Hexagonal WMoN2I2 from first principles

WMoN2I2 was built from WMoN2Cl2 (P-6m2; itself made from MoS2 by substitution) by replacing Cl by I.

We optimised the atoms and lattice with plane-wave PBE+D3(BJ) in VASP, keeping the symmetry.

Computing times, on virtual CPUs of a shared server
Method | k-points | One run
PBE+D3(BJ) (VASP) | 13×13×3 | 1.8 min on 1 CPU
r2SCAN+rVV10 (VASP) | 13×13×3 | 3.1 min on 2 CPUs
One run is the wall time to compute the 6-atom cell from scratch, at fixed geometry with those k-points, plus any analysis of its bands, orbitals and charges, which differs between methods.

A machine-learned potential finds that this structure, once disturbed, distorts and gains at least 77 meV per atom. The density of states is a broadened average over interpolated bands, and can be 20% or more from the value at the Fermi level itself. The formation energy's elemental references include the I2 molecule.

The crystal is hexagonal (P-6m2). Its primitive cell in JSON:
{"lattice_angstrom": [[3.1314, 0.0, 0.0], [-1.5657, 2.7118, 0.0], [0.0, 0.0, 11.2047]], "species": ["N", "N", "I", "I", "Mo", "W"], "fractional": [[0.3333, 0.6667, 0.0998], [0.3333, 0.6667, 0.9002], [0.6667, 0.3333, 0.3125], [0.6667, 0.3333, 0.6875], [0.6667, 0.3333, 0.0], [0.3333, 0.6667, 0.5]]}

In PBE+D3(BJ) it is unstable against its elements.

Method | Formation energy (eV/atom) | Volume per atom (Å³) | Density of states at E_F (states/eV per atom)
PBE+D3(BJ) | 0.421 | 15.86 | 0.43

It has no band gap in PBE+D3(BJ). Local-orbital vdW-DF-cx in the program SIESTA disagrees on the formation energy, giving 0.118 eV/atom.